Crystal record: TiMnSb (P4/nmm)

The starting structure is a calculated one from the Alexandria database (agm001006743).

VASP relaxed the cell in r2SCAN, with PBE PAW potentials (Ti_sv, Mn_pv, Sb), a 500 eV cutoff, Gaussian smearing of 0.1 eV. That geometry also served for the hybrid HSE06 (VASP). A copy was also relaxed with PBEsol (VASP) and the machine-learned potential PET-OMat-S.

Computing times, on virtual CPUs of a shared Intel Xeon server
Method | k-points | One run
r2SCAN (VASP) | 9×9×6 | not given
r2SCAN (GPAW) | 9×9×6 | 98 s on 8 CPUs
PBEsol (VASP) | 9×9×6 | not given
r2SCAN+rVV10 (VASP) | 9×9×6 | not given
HSE06 (VASP) | 8×8×6 | not given
PET-OMat-S | n/a | under 1 s on 1 CPU
PBEsol+DMFT (w2dynamics) | 8×8×6 | not given
One run is the wall time to compute the 6-atom cell from scratch, at fixed geometry with those k-points, plus any analysis of its bands, orbitals and charges, which differs between methods. HSE06 (VASP) takes its exact exchange from every second k-point along each axis. DMFT's k-points and times are for primitive cells, which can have fewer atoms, and one run covers its bands and all the iterations of its loop.

The properties listed below are for a state with no moment on Mn. The formation energy's elemental references include antiferromagnetic fcc Mn. HSE06 tends to make a metal's bands too wide and its moments too large, so a GGA is often nearer to measurement. The density of states is a broadened average over interpolated bands, and can be 20% or more from the value at the Fermi level itself.

The crystal is tetragonal (P4/nmm). Its primitive cell in POSCAR format:
TiMnSb
1.0
4.1222 0 0
0 4.1222 0
0 0 6.0585
Ti Mn Sb
2 2 2
Direct
0.5 0 0.2436
0 0.5 0.7564
0 0 0
0.5 0.5 0
0.5 0 0.7303
0 0.5 0.2697

At 0 K, PBEsol finds no imaginary vibration at the zone centre.

Property | r2SCAN | HSE06 | PBEsol | PET-OMat-S
Formation energy (eV/atom) | −0.234 | n/a | −0.374 | −0.337
Volume per atom (Å³) | 17.16 | n/a | 16.66 | 17.40
Bulk modulus (GPa) | n/a | n/a | 126 | 103
Density of states at E_F (states/eV per atom) | 0.46 | 0.25 | 0.58 | n/a
Shear modulus (GPa) | n/a | n/a | 48 | 54
Debye temperature from elasticity (K) | n/a | n/a | 333 | 352
Highest phonon at Γ (cm⁻¹) | n/a | n/a | 309 | 291

It has no band gap in r2SCAN, and the states at the Fermi level are mainly Mn d and Ti d. It has none in HSE06 either. GAM in the program VASP disagrees on the formation energy, giving −0.017 eV/atom. Dynamical mean-field theory (PBEsol+DMFT in w2dynamics; U = 6 eV and J = 0.76 eV on Mn d; U = 3.7 eV and J = 0.57 eV on Ti d; a static U of 2 eV on Sb p) describes the paramagnet at 600 K. Such results depend on U and J, and some true Mott insulators stay metals. The paramagnet is a Fermi liquid. It has a mass enhancement of 1.4 and no large unscreened d moment.